Relaxed structures: Ca3AsP2

In Ca3AsP2, one As atom in 6 was replaced by Si or Ga. All runs used one cell of 36 atoms, in which the atoms and the lattice relaxed.

Ca3AsP2 (P-62m), relaxed in r2SCAN:
{"group": "P-62m", "cell": {"a": 7.722, "c": 5.787}, "sites": [["As", "2e", 0, 0, 0.2126], ["Ca", "3f", 0, 0.3593, 0], ["Ca", "3g", 0, 0.6822, 0.5], ["P", "4h", "1/3", "2/3", 0.2999]]}

Ca3AsP2 (P-62m), relaxed in PBEsol:
{"group": "P-62m", "cell": {"a": 7.66, "c": 5.69}, "sites": [["As", "2e", 0, 0, 0.2166], ["Ca", "3f", 0, 0.3582, 0], ["Ca", "3g", 0, 0.6803, 0.5], ["P", "4h", "1/3", "2/3", 0.2965]]}

Si substituting for As in Ca3AsP2 (P-62m), 1 in 6, spin-polarized, relaxed in r2SCAN:
{"group": "R3m", "cell": {"a": 13.373, "c": 17.393}, "sites": [["As", "3a", 0, 0, 0.0954], ["As", "3a", 0, 0, 0.2368], ["As", "3a", 0, 0, 0.4289], ["As", "3a", 0, 0, 0.5701], ["As", "3a", 0, 0, 0.7649], ["Ca", "9b", 0.105, 0.21, 0.6671], ["Ca", "9b", 0.1055, 0.2109, 0.3332], ["Ca", "9b", 0.1056, 0.2112, 0.9996], ["Ca", "9b", 0.2124, 0.4248, 0.5007], ["Ca", "9b", 0.2131, 0.4263, 0.8333], ["Ca", "9b", 0.2135, 0.427, 0.1666], ["P", "18c", 0.0004, 0.3336, 0.3997], ["P", "18c", 0.001, 0.3336, 0.2672], ["Si", "3a", 0, 0, 0.9013]]}

Si substituting for As in Ca3AsP2 (P-62m), 1 in 6, spin-polarized, relaxed in PBEsol:
{"group": "R3m", "cell": {"a": 13.267, "c": 17.095}, "sites": [["As", "3a", 0, 0, 0.0933], ["As", "3a", 0, 0, 0.2376], ["As", "3a", 0, 0, 0.4276], ["As", "3a", 0, 0, 0.5716], ["As", "3a", 0, 0, 0.7639], ["Ca", "9b", 0.1056, 0.2112, 0.6673], ["Ca", "9b", 0.106, 0.212, 0.3332], ["Ca", "9b", 0.1064, 0.2129, 0.9995], ["Ca", "9b", 0.2129, 0.4259, 0.5008], ["Ca", "9b", 0.2135, 0.4271, 0.8331], ["Ca", "9b", 0.2139, 0.4279, 0.1666], ["P", "18c", 0.0005, 0.3336, 0.4008], ["P", "18c", 0.0012, 0.3336, 0.266], ["Si", "3a", 0, 0, 0.9035]]}

Ga substituting for As in Ca3AsP2 (P-62m), 1 in 6, spin-polarized, relaxed in r2SCAN:
{"group": "R3m", "cell": {"a": 13.378, "c": 17.464}, "sites": [["As", "3a", 0, 0, 0.0939], ["As", "3a", 0, 0, 0.2359], ["As", "3a", 0, 0, 0.4286], ["As", "3a", 0, 0, 0.5701], ["As", "3a", 0, 0, 0.7646], ["Ca", "9b", 0.1047, 0.2094, 0.6674], ["Ca", "9b", 0.105, 0.21, 0.3324], ["Ca", "9b", 0.1072, 0.2145, 0.002], ["Ca", "9b", 0.2104, 0.4208, 0.4989], ["Ca", "9b", 0.2132, 0.4263, 0.8332], ["Ca", "9b", 0.214, 0.4281, 0.1669], ["Ga", "3a", 0, 0, 0.9035], ["P", "18c", 0.0006, 0.3337, 0.2672], ["P", "18c", 0.0009, 0.3334, 0.3997]]}

Ga substituting for As in Ca3AsP2 (P-62m), 1 in 6, spin-polarized, relaxed in PBEsol:
{"group": "R3m", "cell": {"a": 13.251, "c": 17.213}, "sites": [["As", "3a", 0, 0, 0.0916], ["As", "3a", 0, 0, 0.2359], ["As", "3a", 0, 0, 0.4278], ["As", "3a", 0, 0, 0.5716], ["As", "3a", 0, 0, 0.7645], ["Ca", "9b", 0.1053, 0.2107, 0.3322], ["Ca", "9b", 0.1054, 0.2107, 0.6675], ["Ca", "9b", 0.1084, 0.2169, 0.0022], ["Ca", "9b", 0.2099, 0.4198, 0.4988], ["Ca", "9b", 0.2129, 0.4259, 0.833], ["Ca", "9b", 0.2142, 0.4283, 0.1671], ["Ga", "3a", 0, 0, 0.9052], ["P", "18c", 0, 0.3344, 0.0676], ["P", "18c", 0.0006, 0.3337, 0.2659]]}
